Magnetic moments of In2Cr4O9 (Pbam)

The starting structure is that of Bi2Fe4O9 (Pbam), with Fe replaced by Cr, and Bi replaced by In.

Method
VASP relaxed the atoms and the lattice in PBE+U, with PBE PAW potentials (O, Cr_pv, In_d), a 520 eV cutoff, Gaussian smearing of 0.05 eV, U = 3.7 eV on Cr d and 3×3×4 k-points along the computed cell's own vectors. r2SCAN was run once at that geometry, with no U, from the same starting spins. Its potential for Cr has the 3p shell in the core. The spins are collinear and spin–orbit coupling is left out, so no moment has an orbital part. An atom's moment is the part within a sphere round it, so the atoms' moments needn't add up to the cell's. In a test, such moments on V to Ni lay typically 0.2 to 0.4 μB from measured ordered moments. In a test, a search of spin orders like the one below ended with antiparallel spins for three in four known antiferromagnets, and with parallel ones for seven in eight ferromagnets.

Computing times, on virtual CPUs of a shared server
Method | k-points | Work | Runs | Total CPU time
PBE+U (VASP) | 3×3×4 | 1 cell of 30 atoms, relaxed | 13 | 13 h
r2SCAN (VASP) | 3×3×4 | 1 cell of 30 atoms, fixed geometry | 1 | 64 min
A total includes any relaxation, mostly from another method's geometry, and further runs for band edges, spin states, other properties or references, whose cells and meshes can differ.

The PBE+U formation energy is against the pure elements, each relaxed by the same method but with no U on Cr. It includes the fitted corrections of Wang et al. (2021) that the Materials Project uses: −0.687 eV for each O and −1.999 eV for each Cr. In a test on known compounds, such values lay typically 0.05 eV per atom from measured enthalpies, and over 0.18 in one case of ten. It doesn't show whether the crystal is stable against other compounds.

Structure
The crystal is orthorhombic, Pbam (No. 55), with a = 7.616 Å, b = 7.790 Å, c = 6.274 Å. These and the sites are of the conventional cell, and the computed one has 30 atoms.

Element | Site | Position | Spin moment in PBE+U (μB) | Spin moment in r2SCAN (μB)
O | 2b | 0, 0, 1/2 | −0.06 | −0.02
O | 8i | 0.3329, 0.1916, 0.2558 | −0.09 | −0.06
O | 4h | 0.1164, 0.3781, 1/2 | −0.06 | −0.02
O | 4g | 0.1361, 0.4056, 0 | −0.05 | −0.02
Cr | 4f | 0, 1/2, 0.2475 | 2.94 | 2.85
Cr | 4h | 0.3539, 0.3112, 1/2 | 2.22 | 2.15
In | 4g | 0.1414, 0.1241, 0 | 0.02 | 0.03

Results
Property | Method and value
Net spin moment of the 30-atom cell | PBE+U gives 20.00 μB, r2SCAN gives 19.99 μB
Formation energy | PBE+U gives −1.958 eV/atom
Volume | PBE+U gives 12.41 Å³ per atom

In PBE+U the state given has parallel spins, and a gap at the computed k-points. Its spins started with sizes of 4 μB on Cr. The crystal was first relaxed from a start with parallel spins, and two other patterns of signs were then tried at that geometry. The first state is the one given. The nearest other had antiparallel spins that cancel, and lay 30 meV per atom of Cr above it. An order that wasn't tried may lie lower. The relaxation kept the symmetry of the atoms and their starting spins. Any distortions of under 0.02 Å were then averaged out.